Monoclinic Y3ScGeBiSe2 from first principles

This crystal was derived from Sc4GeBiTe2 (P2/m) by replacing 75% of the Sc by Y in an ordered pattern, then replacing Te by Se.

Method
r2SCAN: meta-GGA DFT (our DFT code), gave the structure
HSE06: hybrid DFT (our DFT code), relaxed for itself
PBEsol: plane-wave DFT (our DFT code), relaxed for itself
PET-OMat-S: machine-learned potential, relaxed for itself

Computing times, on virtual CPUs of a shared AMD EPYC server
Method | k-points | One run
r2SCAN (our DFT code) | 6×9×6 | 2.7 min on 1 CPU
r2SCAN (VASP) | 6×9×6 | not given
PBEsol (our DFT code) | 6×9×6 | 2.1 min on 1 CPU
MS-PBEl (VASP) | 6×9×6 | not given
r2SCAN+SOC (our DFT code) | 6×9×6 | 1.7 min on 4 CPUs
HSE03 (our DFT code) | 5×7×5 | 80 s on 6 CPUs
HSE06 (our DFT code) | 5×7×5 | 68 s on 6 CPUs
PET-OMat-S | n/a | under 1 s on 1 CPU
One run is the wall time to compute the 8-atom cell from scratch, at fixed geometry with those k-points, plus any analysis of its bands, orbitals and charges, which differs between methods.

HSE06 tends to make a metal's bands too wide and its moments too large, so a GGA is often nearer to measurement. The density of states is a broadened average over interpolated bands, and can be 20% or more from the value at the Fermi level itself.

Structure
The crystal is monoclinic (Pm). Its primitive cell in JSON:
{"lattice_angstrom": [[7.1596, 0.0, 0.0076], [0.0, 4.1653, 0.0], [-2.3524, 0.0, 6.845]], "species": ["Y", "Y", "Y", "Sc", "Ge", "Se", "Se", "Bi"], "fractional": [[0.2557, 0.0, 0.7614], [0.7439, 0.0, 0.2315], [0.2394, 0.5, 0.2341], [0.7679, 0.5, 0.7772], [0.993, 0.0, 0.9917], [0.5034, 0.5, 0.9935], [0.5058, 0.0, 0.5055], [0.9908, 0.5, 0.5052]]}

Properties
Property | r2SCAN | HSE06 | PBEsol | PET-OMat-S
Formation energy (eV/atom) | −1.531 | −1.502 | −1.359 | −1.299
Volume per atom (Å³) | 25.53 | 25.33 | 24.51 | 25.66
Bulk modulus (GPa) | n/a | n/a | n/a | 63
Density of states at E_F (states/eV per atom) | 0.27 | 0.25 | 0.28 | n/a
Highest phonon at Γ (cm⁻¹) | n/a | 228 | n/a | 216

It has no band gap in r2SCAN, and the states at the Fermi level are mainly Y d and Sc d. It has none in HSE03 or HSE06 either.

Stability
At 0 K, HSE06 finds no imaginary vibration at the zone centre.